Relaxed structures: Al5BN4P2

In Al5BN4P2, one P atom in 8 (3-fold site) was replaced by S, As or Se. All runs used one cell of 48 atoms, in which the atoms and the lattice relaxed.

Al5BN4P2 (P3m1), relaxed in LDA (VASP):
{"group": "P3m1", "cell": {"a": 3.165, "c": 16.248}, "sites": [["Al", "1a", 0, 0, 0.1611], ["Al", "1a", 0, 0, 0.4626], ["Al", "1b", "1/3", "2/3", 0.01], ["Al", "1b", "1/3", "2/3", 0.3118], ["Al", "1b", "1/3", "2/3", 0.6885], ["B", "1a", 0, 0, 0.8786], ["N", "1a", 0, 0, 0.2774], ["N", "1a", 0, 0, 0.9761], ["N", "1b", "1/3", "2/3", 0.1265], ["N", "1b", "1/3", "2/3", 0.4282], ["P", "1a", 0, 0, 0.6071], ["P", "1b", "1/3", "2/3", 0.8322]]}

S substituting for P (3-fold site) in Al5BN4P2 (P3m1), 1 in 8, relaxed in LDA (VASP):
{"group": "P3m1", "cell": {"a": 6.302, "c": 16.367}, "sites": [["Al", "1a", 0, 0, 0.3123], ["Al", "1a", 0, 0, 0.6871], ["Al", "1a", 0, 0, 0.9888], ["Al", "1b", "1/3", "2/3", 0.538], ["Al", "1b", "1/3", "2/3", 0.8383], ["Al", "3d", 0, 0.5, 0.6879], ["Al", "3d", 0.0013, 0.5006, 0.9892], ["Al", "3d", 0.0038, 0.5019, 0.3117], ["Al", "3d", 0.3333, 0.1667, 0.8382], ["Al", "3d", 0.3347, 0.1674, 0.5368], ["B", "1b", "1/3", "2/3", 0.1211], ["B", "3d", 0.3395, 0.1698, 0.119], ["N", "1a", 0, 0, 0.5718], ["N", "1a", 0, 0, 0.8741], ["N", "1b", "1/3", "2/3", 0.0244], ["N", "1b", "1/3", "2/3", 0.7235], ["N", "3d", 0.0002, 0.5001, 0.573], ["N", "3d", 0.333, 0.1665, 0.7233], ["N", "3d", 0.3333, 0.1667, 0.0243], ["N", "3d", 0.5, 0, 0.8741], ["P", "1b", "1/3", "2/3", 0.3954], ["P", "3d", 0.0017, 0.5008, 0.169], ["P", "3d", 0.3358, 0.1679, 0.3938], ["S", "1a", 0, 0, 0.1647]]}

As substituting for P (3-fold site) in Al5BN4P2 (P3m1), 1 in 8, relaxed in LDA (VASP):
{"group": "P3m1", "cell": {"a": 6.352, "c": 16.275}, "sites": [["Al", "1a", 0, 0, 0.3208], ["Al", "1a", 0, 0, 0.6903], ["Al", "1a", 0, 0, 0.9893], ["Al", "1b", "1/3", "2/3", 0.5308], ["Al", "1b", "1/3", "2/3", 0.8394], ["Al", "3d", 0, 0.5, 0.9894], ["Al", "3d", 0.0024, 0.5012, 0.6881], ["Al", "3d", 0.3313, 0.1656, 0.5411], ["Al", "3d", 0.3343, 0.1672, 0.8386], ["Al", "3d", 0.515, 0.0299, 0.3108], ["As", "1a", 0, 0, 0.1721], ["B", "1b", "1/3", "2/3", 0.1187], ["B", "3d", 0.3419, 0.1709, 0.1202], ["N", "1a", 0, 0, 0.5751], ["N", "1a", 0, 0, 0.8727], ["N", "1b", "1/3", "2/3", 0.0215], ["N", "1b", "1/3", "2/3", 0.7235], ["N", "3d", 0.003, 0.5015, 0.5716], ["N", "3d", 0.3331, 0.1666, 0.0231], ["N", "3d", 0.3346, 0.1673, 0.7224], ["N", "3d", 0.5003, 0.0005, 0.8731], ["P", "1b", "1/3", "2/3", 0.3782], ["P", "3d", 0.0007, 0.5003, 0.1657], ["P", "3d", 0.3334, 0.1667, 0.3984]]}

Se substituting for P (3-fold site) in Al5BN4P2 (P3m1), 1 in 8, relaxed in LDA (VASP):
{"group": "P3m1", "cell": {"a": 6.305, "c": 16.527}, "sites": [["Al", "1a", 0, 0, 0.324], ["Al", "1a", 0, 0, 0.6868], ["Al", "1a", 0, 0, 0.9867], ["Al", "1b", "1/3", "2/3", 0.553], ["Al", "1b", "1/3", "2/3", 0.8375], ["Al", "3d", 0.0021, 0.5011, 0.9878], ["Al", "3d", 0.0567, 0.5283, 0.3095], ["Al", "3d", 0.3322, 0.1661, 0.8386], ["Al", "3d", 0.3371, 0.1686, 0.5365], ["Al", "3d", 0.5026, 0.0052, 0.6904], ["B", "1b", "1/3", "2/3", 0.1172], ["B", "3d", 0.3496, 0.1748, 0.1149], ["N", "1a", 0, 0, 0.5699], ["N", "1a", 0, 0, 0.8737], ["N", "1b", "1/3", "2/3", 0.0214], ["N", "1b", "1/3", "2/3", 0.7226], ["N", "3d", 0.0002, 0.5001, 0.8732], ["N", "3d", 0.3306, 0.1653, 0.7249], ["N", "3d", 0.3314, 0.1657, 0.0213], ["N", "3d", 0.504, 0.0081, 0.5772], ["P", "1b", "1/3", "2/3", 0.4201], ["P", "3d", 0.3644, 0.1822, 0.3878], ["P", "3d", 0.5012, 0.0025, 0.1635], ["Se", "1a", 0, 0, 0.1705]]}
